Orthorhombic CaTmMn2O6 from first principles

The starting structure is Materials Project mp-1227160.

VASP relaxed the atoms and the lattice in PBE+U, with PBE PAW potentials (O, Ca_pv, Mn_pv, Tm_3), a 520 eV cutoff, Gaussian smearing of 0.05 eV, U = 3.9 eV on Mn d and 3×4×4 k-points along the computed cell's own vectors. r2SCAN was run once at that geometry, with no U, from the same starting spins. The spins are collinear and spin–orbit coupling is left out, so no moment has an orbital part. An atom's moment is the part within a sphere round it, so the atoms' moments needn't add up to the cell's. In a test, such moments on V to Ni lay typically 0.2 to 0.4 μB from measured ordered moments. In a test, a search of spin orders like the one below ended with antiparallel spins for three in four known antiferromagnets, and with parallel ones for seven in eight ferromagnets.

Computing times, on virtual CPUs of a shared Intel Xeon server
Method | k-points | Work | Runs | Total CPU time
PBE+U (VASP) | 3×4×4 | 1 cell of 20 atoms, relaxed | 6 | 79 min
r2SCAN (VASP) | 3×4×4 | 1 cell of 20 atoms, fixed geometry | 1 | 30 min
A total includes any relaxation, mostly from another method's geometry, and further runs for band edges, spin states, other properties or references, whose cells and meshes can differ.

The 4f electrons of Tm are frozen in the core, as in Tm³⁺, so no computed moment includes theirs. By Hund's rules the free ion has 7 μB, from spin and orbit together, and a crystal's field can lower that. In a metal, r2SCAN tends to overstate moments. The PBE+U formation energy is against the pure elements, each relaxed by the same method but with no U on Mn. It includes the fitted corrections of Wang et al. (2021) that the Materials Project uses: −0.687 eV for each O and −1.668 eV for each Mn. In a test on known compounds, such values lay typically 0.05 eV per atom from measured enthalpies, and over 0.18 in one case of ten. It doesn't show whether the crystal is stable against other compounds.

The crystal is orthorhombic (Pmc21). Its 20-atom cell in POSCAR format:
CaTmMn2O6
1.0
7.5475 0 0
0 5.3036 0
0 0 5.5402
O Ca Mn Tm
12 2 4 2
Direct
0 0.1447 0.9669
0 0.8553 0.4669
0.5 0.3344 0.03
0.5 0.6656 0.53
0.8108 0.5459 0.7981
0.1892 0.4541 0.2981
0.2852 0.9407 0.1936
0.7148 0.0593 0.6936
0.7148 0.9407 0.1936
0.2852 0.0593 0.6936
0.1892 0.5459 0.7981
0.8108 0.4541 0.2981
0.5 0.2396 0.4459
0.5 0.7604 0.9459
0.7489 0.7547 0.5019
0.2511 0.2453 0.0019
0.2511 0.7547 0.5019
0.7489 0.2453 0.0019
0 0.2666 0.5701
0 0.7334 0.0701

Spin moments in μB, without the 4f electrons of Tm, in the same order of atoms:
PBE+U: −0.07 −0.07 −0.06 −0.06 −0.06 −0.06 −0.07 −0.07 −0.07 −0.07 −0.06 −0.06 0.01 0.01 3.62 3.62 3.62 3.62 0.02 0.02
r2SCAN: −0.02 −0.02 0.02 0.02 0.00 0.00 0.00 0.00 0.00 0.00 0.00 0.00 0.01 0.01 3.39 3.39 3.39 3.39 0.02 0.02

Net spin moment of the 20-atom cell, without the 4f electrons of Tm: PBE+U gives 14.00 μB, r2SCAN gives 13.99 μB
Formation energy: PBE+U gives −2.807 eV/atom
Volume: PBE+U gives 11.09 Å³ per atom

In PBE+U the state given has parallel spins, and no gap or one of under 0.1 eV. Its spins started with sizes of 5 μB on Mn. The crystal was first relaxed from a start with parallel spins, and two other patterns of signs were then tried at that geometry. The first state is the one given. The nearest other had antiparallel spins that cancel, and lay 48 meV per atom of Mn above it. An order that wasn't tried may lie lower. The relaxation kept the symmetry of the atoms and their starting spins. Any distortions of under 0.02 Å were then averaged out.